Relaxed structures: InSe

In a sheet of InSe, every Se atom was replaced by S or Te. Each began in the structure of InSe, and the atoms and the in-plane lattice relaxed within its symmetry.

A sheet of InTe, held on the lattice of InSe, relaxed in PBE (VASP):
4
Lattice="4.0845 0 0 -2.0422 3.5372 0 0 0 18.3712" pbc="T T F"
Te 2.042 1.179 6.24
In 0 2.358 7.784
In 0 2.358 10.587
Te 2.042 1.179 12.131
